Triclinic MgCdCoAs2O8 from first principles

This crystal was derived from Mg2CuAs2O8 (P-1) by replacing Cu by Co, then replacing 50% of the Mg by Cd in an ordered pattern.

Method
PBEsol: plane-wave DFT (VASP), gave the structure
HSE06: hybrid DFT (VASP), at the PBEsol geometry
MACE-MPA-0: machine-learned potential, relaxed for itself

Computing times, on virtual CPUs of a shared Intel Xeon server
Method | k-points | One run
PBEsol (VASP) | 5×5×4 | not given
r2SCAN (VASP) | 5×5×4 | not given
TASK (VASP) | 5×5×4 | not given
HSE06 (VASP) | 3×3×2 | not given
HSEsol (VASP) | 3×3×2 | not given
MACE-MPA-0 | n/a | under 1 s on 1 CPU
PBEsol+DMFT (w2dynamics) | 8×8×6 | 20 min on 8 CPUs
One run is the wall time to compute the 13-atom cell from scratch, at fixed geometry with those k-points, plus any analysis of its bands, orbitals and charges, which differs between methods. DMFT's k-points and times are for primitive cells, which can have fewer atoms, and one run covers its bands and all the iterations of its loop.

The spins were started parallel, and another order may lie lower.

Structure
The crystal is triclinic (P1). Its primitive cell in POSCAR format:
MgCdCoAs2O8
1.0
5.2773 0.0575 -0.0248
2.0473 4.8598 -0.1557
0.4378 2.2043 6.3999
O Cd Mg Co As
8 1 1 1 2
Direct
0.133 0.7006 0.6525
0.8397 0.2637 0.2723
0.2348 0.2257 0.9995
0.7632 0.8071 0.996
0.2949 0.668 0.1597
0.6742 0.3928 0.8423
0.4472 0.1469 0.6278
0.6331 0.7718 0.4001
0.2736 0.2275 0.325
0.7447 0.7535 0.6961
0.9615 0.0393 0.0438
0.3705 0.3725 0.7804
0.6296 0.6306 0.2045

Properties
Property | Method and value
Band gap (eV) | PBEsol gives 0.32, HSE06 gives 3.22
Formation energy (eV/atom) | PBEsol gives −1.436
Spin moment per atom (μB) | PBEsol gives 0.23, HSE06 gives 0.23
Volume per atom (Å³) | PBEsol gives 12.70, MACE-MPA-0 gives 13.51
Bulk modulus (GPa) | MACE-MPA-0 gives 65

In PBEsol the valence edge is mainly Co d; the conduction edge is mainly Co d. Dynamical mean-field theory (PBEsol+DMFT in w2dynamics; U = 8.1 eV and J = 0.88 eV on Co d; a static U of 2 eV on As p and 8 eV on O p) describes the paramagnet at 600 K. Such results depend on U and J, and a gap is typically 0.6 eV off. The paramagnet is an insulator, whose states are 85% Co d just below the gap and 1% just above. It has a gap of about 2.6 eV and unscreened d moments of up to 2.9 μB.

Stability
At 0 K, MACE-MPA-0 finds no imaginary vibration in a supercell of 52 atoms.